Relaxed structures: EuH2

Biaxial strain was applied to EuH2 in the (001) plane. Positive strain is tensile. The atoms and the rest of the lattice relaxed, so that the only stress is the imposed one.

EuH2 (Pnma), -1.5% biaxial strain in the (001) plane, spin-polarized, relaxed in PBEsol (VASP):
{"group": "Pnma", "cell": {"a": 5.843, "b": 3.573, "c": 6.971}, "sites": [["Eu", "4c", 0.2461, 0.25, 0.8833], ["H", "4c", 0.0356, 0.75, 0.6858], ["H", "4c", 0.1449, 0.75, 0.0688]]}

EuH2 (Pnma), -0.75% biaxial strain in the (001) plane, spin-polarized, relaxed in PBEsol (VASP):
{"group": "Pnma", "cell": {"a": 5.888, "b": 3.6, "c": 6.936}, "sites": [["Eu", "4c", 0.2452, 0.25, 0.8843], ["H", "4c", 0.0341, 0.75, 0.6861], ["H", "4c", 0.144, 0.75, 0.0687]]}

EuH2 (Pnma), +0.75% biaxial strain in the (001) plane, spin-polarized, relaxed in PBEsol (VASP):
{"group": "Pnma", "cell": {"a": 5.977, "b": 3.655, "c": 6.869}, "sites": [["Eu", "4c", 0.2434, 0.25, 0.8863], ["H", "4c", 0.0314, 0.75, 0.6867], ["H", "4c", 0.1425, 0.75, 0.0685]]}

EuH2 (Pnma), +1.5% biaxial strain in the (001) plane, spin-polarized, relaxed in PBEsol (VASP):
{"group": "Pnma", "cell": {"a": 6.021, "b": 3.682, "c": 6.831}, "sites": [["Eu", "4c", 0.2424, 0.25, 0.8874], ["H", "4c", 0.03, 0.75, 0.6872], ["H", "4c", 0.1418, 0.75, 0.0685]]}

EuH2 (Pnma), +1.5% biaxial strain in the (001) plane, other dimensions held, spin-polarized, relaxed in PBEsol (VASP):
{"group": "Pnma", "cell": {"a": 6.021, "b": 3.682, "c": 6.902}, "sites": [["Eu", "4c", 0.2427, 0.25, 0.8867], ["H", "4c", 0.031, 0.75, 0.686], ["H", "4c", 0.1424, 0.75, 0.0687]]}
